Crystal record: TaMoO5 (Amm2)

TaMoO5 was derived from IrMoO5 (Pmn21; itself made from Ta2O5 by substitution) by replacing Ir by Ta.

The geometry is from PBEsol (VASP, 520 eV cutoff) under symmetry constraints. Values from the machine-learned potential PET-OMat-S follow a separate relaxation.

Computing times, on virtual CPUs of a shared server
Method | k-points | One run
PBEsol (VASP) | 9×9×9 | 2 min on 2 CPUs
rSCAN (VASP) | 9×9×9 | 6 min on 2 CPUs
PET-OMat-S | n/a | under 1 s on 1 CPU
One run is the wall time to compute the 7-atom cell from scratch, at fixed geometry with those k-points, plus any analysis of its bands, orbitals and charges, which differs between methods.

A machine-learned potential finds that this structure, once disturbed, distorts and gains at least 7 meV per atom. The density of states is a broadened average over interpolated bands, and can be 20% or more from the value at the Fermi level itself.

Orthorhombic, Amm2 (No. 38), with a = 3.823 Å, b = 3.777 Å, c = 13.002 Å
O 2a (0, 0, 0.3144), 2a (0, 0, 0.6882), 2b (1/2, 0, 0.1467), 2b (1/2, 0, 0.8539), 2a (0, 0, 0.9974)
Mo 2a (0, 0, 0.8548)
Ta 2a (0, 0, 0.1446)

Property | PBEsol | PET-OMat-S
Formation energy (eV/atom) | −2.424 | n/a
Volume per atom (Å³) | 13.41 | 13.95
Density of states at E_F (states/eV per atom) | 0.51 | n/a

It has no band gap in PBEsol, and the states at the Fermi level are mainly Mo d.

At 0 K, PET-OMat-S finds it unstable, with imaginary vibration at the zone centre (down to 194i cm⁻¹).